La2RuInO6 (I4/m)

This crystal was modelled from La2RuAlO6 (I4/m; itself made from LaAlO3 by substitution) by replacing Al by In.

How was it computed?
We optimised the atoms and lattice with plane-wave PBEsol in VASP, keeping the symmetry. For comparison we relaxed it with the machine-learned potential MACE-MPA-0 and r2SCAN (VASP).

Computing times, on virtual CPUs of a shared server
Method | k-points | One run
PBEsol (VASP) | 7×7×7 | 3.3 min on 4 CPUs
r2SCAN (VASP) | 7×7×7 | 2.5 min on 12 CPUs
MACE-MPA-0 | n/a | under 1 s on 1 CPU
One run is the wall time to compute the 10-atom cell from scratch, at fixed geometry with those k-points, plus any analysis of its bands, orbitals and charges, which differs between methods.

A machine-learned potential finds that this structure, once disturbed, distorts and gains at least 84 meV per atom. The density of states is a broadened average over interpolated bands, and can be 20% or more from the value at the Fermi level itself. PBEsol often misses the gap of magnetic compounds like this one. The spins were started parallel, and another order may lie lower.

What does the calculation predict?
Property | Method and value
Formation energy (eV/atom) | PBEsol gives −2.321, MACE-MPA-0 gives −2.383
Spin moment per atom (μB) | PBEsol gives 0.10, r2SCAN gives 0.10
Volume per atom (Å³) | PBEsol gives 12.94, MACE-MPA-0 gives 13.43, r2SCAN gives 13.23
Density of states at E_F (states/eV per atom) | PBEsol gives 0.54, r2SCAN gives 0.44

It has no band gap in PBEsol, and the states at the Fermi level are mainly Ru d.

What is known of its stability?
At 0 K, MACE-MPA-0 finds it unstable, with imaginary vibration at the zone centre (down to 166i cm⁻¹).

Where are the atoms?
The crystal is tetragonal (I4/m). Its primitive cell in fractional coordinates:
a, b, c = 5.702, 5.702, 5.702 Å; α, β, γ = 120.82°, 120.82°, 88.58°
O 0.8192 0.3314 0.1506
O 0.1808 0.6686 0.8494
O 0.3314 0.1808 0.5122
O 0.6686 0.8192 0.4878
O 0.7441 0.7441 0
O 0.2559 0.2559 0
In 0 0 0
Ru 0.5 0.5 0
La 0.75 0.25 0.5
La 0.25 0.75 0.5